Cubic TiRh4Pt from first principles

TiRh4Pt was derived from TiCo4Pt (F-43m) by replacing Co by Rh.

The geometry is from r2SCAN (our DFT code, 500 eV cutoff) under symmetry constraints. Single-point runs followed with the hybrid HSE06 (VASP). Values from PBEsol (our DFT code) and the machine-learned potential SevenNet-l3i5 follow a separate relaxation.

Computing times, on virtual CPUs of a shared AMD EPYC server
Method | k-points | One run
r2SCAN (our DFT code) | 10×10×10 | 69 s on 1 CPU
PBEsol (our DFT code) | 10×10×10 | 33 s on 1 CPU
r2SCAN+rVV10 (VASP) | 10×10×10 | not given
r2SCAN+SOC (VASP) | 10×10×10 | not given
SCAN+rVV10 (VASP) | 10×10×10 | not given
HSE06 (VASP) | 8×8×8 | not given
SevenNet-l3i5 | n/a | under 1 s on 1 CPU
One run is the wall time to compute the 6-atom cell from scratch, at fixed geometry with those k-points, plus any analysis of its bands, orbitals and charges, which differs between methods. HSE06 (VASP) takes its exact exchange from every second k-point along each axis.

A machine-learned potential finds that this structure, once disturbed, distorts and gains at least 303 meV per atom. HSE06 tends to make a metal's bands too wide and its moments too large, so a GGA is often nearer to measurement. The density of states is a broadened average over interpolated bands, and can be 20% or more from the value at the Fermi level itself.

Formation energy (eV/atom): r2SCAN gives −0.113, PBEsol gives −0.078, SevenNet-l3i5 gives −0.155
Volume per atom (Å³): r2SCAN gives 14.97, PBEsol gives 14.75, SevenNet-l3i5 gives 15.21
Bulk modulus (GPa): PBEsol gives 245
Density of states at E_F (states/eV per atom): r2SCAN gives 1.45, HSE06 gives 0.82, PBEsol gives 1.52
Shear modulus (GPa): PBEsol gives 95
Debye temperature from elasticity (K): PBEsol gives 379
Highest phonon at Γ (cm⁻¹): r2SCAN gives 364, PBEsol gives 376, SevenNet-l3i5 gives 322

It has no band gap in r2SCAN, and the states at the Fermi level are mainly Rh d. It has none in HSE06 either. The hybrid HSE06 in our DFT code has no result, as its electronic state failed the program's own checks.

At 0 K, r2SCAN finds it unstable, with imaginary vibration at the zone centre (down to 135i cm⁻¹).

The crystal is cubic (F-43m). Its primitive cell in extended XYZ format, in Å:
6
Lattice="0 3.5548 3.5548 3.5548 0 3.5548 3.5548 3.5548 0" pbc="T T T"
Ti 0 0 0
Rh 4.439 2.671 4.439
Rh 4.439 4.439 2.671
Rh 2.671 2.671 2.671
Rh 2.671 4.439 4.439
Pt 5.332 5.332 5.332